Relaxed structures: Hf4ZrSe10

Sheets with different numbers of (001) layers were taken from layered Hf4ZrSe10, stacked as in the bulk. Indices refer to the conventional cell of the ordered crystal (C2/m). On the hexagonal axes of the simpler crystal in which Zr and Hf aren't told apart, (001) is of the type {0001}. Each sheet stands free in vacuum, and its atoms and in-plane lattice relaxed.

Hf4ZrSe10 (C2/m), relaxed in HSE06+D3 (VASP):
{"group": "C2/m", "cell": {"a": 6.481, "b": 18.717, "c": 6.325, "beta": 90.01}, "sites": [["Hf", "4g", 0, 0.1002, 0], ["Hf", "4g", 0, 0.2999, 0], ["Se", "4i", 0.1638, 0, 0.2467], ["Se", "8j", 0.167, 0.2, 0.2458], ["Se", "8j", 0.1679, 0.3991, 0.2468], ["Zr", "2b", 0, 0.5, 0]]}

Hf4ZrSe10 (C2/m), relaxed in rVV10 (our DFT code):
{"group": "C2/m", "cell": {"a": 6.58, "b": 19.0, "c": 6.197, "beta": 90.01}, "sites": [["Hf", "4g", 0, 0.1001, 0], ["Hf", "4g", 0, 0.3, 0], ["Se", "4i", 0.1642, 0, 0.2569], ["Se", "8j", 0.1669, 0.2, 0.256], ["Se", "8j", 0.1676, 0.3992, 0.257], ["Zr", "2b", 0, 0.5, 0]]}

A sheet of Hf4ZrSe10 (C2/m), 1 layer, relaxed in HSE06+D3 (VASP):
15
Lattice="6.4936 0 0 -3.2468 9.3758 0 0 0 16.1852" pbc="T T F"
Se 5.43 0 6.531
Se 2.157 1.893 6.531
Se -1.084 3.75 6.537
Se 2.162 5.626 6.537
Se -1.09 7.483 6.531
Zr 3.247 0 8.093
Hf 0 1.879 8.093
Hf 3.247 3.753 8.093
Hf 0 5.623 8.093
Hf 3.247 7.497 8.093
Se 1.084 3.75 9.648
Se 4.331 5.626 9.648
Se 1.063 0 9.654
Se 4.337 1.893 9.654
Se 1.09 7.483 9.654

A sheet of Hf4ZrSe10 (C2/m), 1 layer, relaxed in rVV10 (our DFT code):
15
Lattice="6.583 0 0 -3.2915 9.5114 0 0 0 16.1852" pbc="T T F"
Se 5.503 0 6.504
Se 2.189 1.917 6.503
Se -1.098 3.804 6.508
Se 2.193 5.707 6.508
Se -1.103 7.594 6.503
Zr 3.292 0 8.093
Hf 0 1.904 8.093
Hf 3.292 3.806 8.093
Hf 0 5.706 8.093
Hf 3.292 7.607 8.093
Se 1.08 0 9.682
Se 4.394 1.917 9.682
Se 1.098 3.804 9.677
Se 4.39 5.707 9.677
Se 1.103 7.594 9.682

A sheet of Hf4ZrSe10 (C2/m), 1 layer, relaxed in r2SCAN+D3(BJ) (our DFT code):
15
Lattice="6.5211 0 0 -3.2605 9.4195 0 0 0 16.1852" pbc="T T F"
Se 5.454 0 6.532
Se 2.167 1.901 6.532
Se -1.088 3.767 6.538
Se 2.172 5.652 6.538
Se -1.094 7.518 6.532
Zr 3.261 0 8.093
Hf 0 1.887 8.093
Hf 3.261 3.77 8.093
Hf 0 5.649 8.093
Hf 3.261 7.533 8.093
Se 1.088 3.767 9.648
Se 4.349 5.652 9.648
Se 1.067 0 9.653
Se 4.354 1.901 9.653
Se 1.094 7.518 9.653

A sheet of Hf4ZrSe10 (C2/m), 2 layers, relaxed in HSE06+D3 (VASP):
30
Lattice="6.4859 0 0 -3.243 9.365 0 0 0 22.3818" pbc="T T F"
Se 5.424 0 6.458
Se 2.155 1.89 6.458
Se -1.083 3.745 6.463
Se 2.16 5.62 6.463
Se -1.088 7.475 6.458
Zr 3.243 0 8.022
Hf 0 1.876 8.02
Hf 3.243 3.749 8.02
Hf 0 5.616 8.02
Hf 3.243 7.489 8.02
Se 1.062 0 9.581
Se 4.332 1.891 9.581
Se 1.083 3.745 9.574
Se 4.326 5.62 9.574
Se 1.089 7.474 9.581
Se 5.423 0 12.801
Se 2.154 1.891 12.801
Se -1.084 3.745 12.808
Se 2.159 5.62 12.808
Se -1.089 7.474 12.801
Zr 3.242 0 14.36
Hf -0.001 1.876 14.362
Hf 3.243 3.749 14.362
Hf 0 5.616 14.362
Hf 3.242 7.489 14.362
Se 1.061 0 15.924
Se 4.331 1.89 15.924
Se 1.083 3.745 15.918
Se 4.325 5.62 15.918
Se 1.088 7.475 15.924

A sheet of Hf4ZrSe10 (C2/m), 2 layers, relaxed in rVV10 (our DFT code):
30
Lattice="6.5799 0 0 -3.29 9.5071 0 0 0 22.3818" pbc="T T F"
Se 5.501 0 6.492
Se 2.188 1.916 6.492
Se -1.098 3.802 6.497
Se 2.192 5.705 6.497
Se -1.102 7.591 6.492
Zr 3.291 0 8.085
Hf 0 1.904 8.082
Hf 3.289 3.804 8.082
Hf -0.001 5.704 8.082
Hf 3.29 7.604 8.082
Se 1.08 0 9.674
Se 4.392 1.916 9.674
Se 1.097 3.803 9.668
Se 4.387 5.705 9.668
Se 1.102 7.591 9.674
Se 5.499 0 12.708
Se 2.187 1.916 12.707
Se -1.098 3.803 12.714
Se 2.192 5.705 12.714
Se -1.103 7.591 12.707
Zr 3.289 0 14.297
Hf -0.001 1.904 14.3
Hf 3.29 3.804 14.299
Hf 0 5.704 14.299
Hf 3.289 7.604 14.3
Se 1.078 0 15.889
Se 4.391 1.916 15.89
Se 1.097 3.802 15.885
Se 4.387 5.705 15.885
Se 1.101 7.591 15.89

A sheet of Hf4ZrSe10 (C2/m), 2 layers, relaxed in r2SCAN+D3(BJ) (our DFT code):
30
Lattice="6.5138 0 0 -3.2569 9.4091 0 0 0 22.3818" pbc="T T F"
Se 5.448 0 6.519
Se 2.165 1.899 6.519
Se -1.087 3.763 6.524
Se 2.17 5.646 6.524
Se -1.092 7.511 6.519
Zr 3.257 0 8.084
Hf 0 1.885 8.08
Hf 3.256 3.766 8.08
Hf -0.001 5.643 8.08
Hf 3.257 7.524 8.08
Se 1.066 0 9.641
Se 4.349 1.899 9.641
Se 1.087 3.763 9.635
Se 4.344 5.646 9.635
Se 1.093 7.51 9.641
Se 5.447 0 12.741
Se 2.164 1.899 12.74
Se -1.087 3.763 12.747
Se 2.169 5.646 12.747
Se -1.093 7.51 12.74
Zr 3.256 0 14.298
Hf -0.001 1.885 14.302
Hf 3.257 3.766 14.302
Hf 0 5.643 14.302
Hf 3.256 7.524 14.302
Se 1.065 0 15.863
Se 4.348 1.899 15.863
Se 1.087 3.763 15.858
Se 4.343 5.646 15.858
Se 1.091 7.511 15.863
